Relaxed structures: Ni3Cd2Sn2

Films of Ni3Cd2Sn2 were cut with (001) or (110) faces. Each has the bulk's composition, and bare surfaces. Indices refer to the conventional cell of the ordered crystal (C2/m). The in-plane lattice was held at the bulk's, and all atoms relaxed.

The (110) surface of Ni3Cd2Sn2 (C2/m), 8.0 Å film, relaxed in PBE:
14
Lattice="5.1196 0 0 -1.7274 6.2415 0 0 0 20.3602" pbc="T T F"
Cd 3.719 0.027 6.743
Sn 3.442 3.164 7.489
Ni 0.951 3.848 7.556
Ni 0.293 1.605 8.011
Sn -0.183 5.792 8.866
Ni 2.445 5.117 9.117
Cd 1.225 2.943 10.122
Cd 3.894 1.348 10.238
Ni 0.947 5.416 11.243
Sn 3.575 4.741 11.495
Ni -0.293 2.686 12.349
Ni 4.168 0.444 12.804
Sn 1.677 1.127 12.871
Cd 1.401 4.264 13.617
